Computed properties of NaBaAgHfS4 (P-421m)

NaBaAgHfS4 was derived from NaBaAgSnS4 (I-4) by replacing Sn by Hf, then rearranging the Na and Ag atoms into a pattern of space group P-421m.

We optimised the atoms and lattice with plane-wave HSE06 in VASP, keeping the symmetry. We then ran SCAN (VASP) on the result. For comparison we relaxed it with r2SCAN (VASP) and the machine-learned potential MACE-MPA-0.

Computing times, on virtual CPUs of a shared Intel Xeon server
Method | k-points | One run
HSE06 (VASP) | 2×2×2 | not given
r2SCAN (VASP) | 4×4×3 | not given
SCAN (VASP) | 4×4×3 | not given
TASK (GPAW) | 4×4×3 | 6.1 min on 6 CPUs
DSH (VASP) | 2×2×2 | not given
MACE-MPA-0 | n/a | under 1 s on 1 CPU
One run is the wall time to compute the 16-atom cell from scratch, at fixed geometry with those k-points, plus any analysis of its bands, orbitals and charges, which differs between methods. One run of DSH (VASP) leaves out the run for its permittivity. Semilocal runs correct the energies, forces and stresses of HSE06 (VASP) for a coarse k-mesh, and a single run's time leaves them out.

A machine-learned potential finds that this structure, once disturbed, distorts and gains at least 6 meV per atom. The formation energy's elemental references include the S8 molecule. The HSE06 k-mesh is coarse, which can put its gap about 0.05 eV off.

The crystal is tetragonal, P-421m (No. 113), with a = 7.083 Å, c = 8.276 Å. Its sites are Na 2a (0, 0, 0); Ag 2b (0, 0, 1/2); S 4e (0.302, 0.198, 0.584), 4e (0.192, 0.308, 0.087); Hf 2c (0, 1/2, 0.254); Ba 2c (1/2, 0, 0.249).

Property | Method and value
Band gap (eV) | HSE06 gives 2.83, r2SCAN gives 2.22, SCAN gives 2.16
Formation energy (eV/atom) | HSE06 gives −1.474, r2SCAN gives −1.565, MACE-MPA-0 gives −1.335
Volume per atom (Å³) | HSE06 gives 25.95, r2SCAN gives 25.77, MACE-MPA-0 gives 26.51
Harmonic-mean electron mass (m_e) | r2SCAN gives 0.711
Harmonic-mean hole mass (m_e) | r2SCAN gives 1.81

In HSE06 the gap is direct in this ordered cell; the valence edge is mainly S p and Ag d; the conduction edge is mainly Ag s and S s.

At 0 K, MACE-MPA-0 finds a vibration that is very soft or unstable. In HSE06 another ordering, of space group I-4, lies 6 meV/atom lower.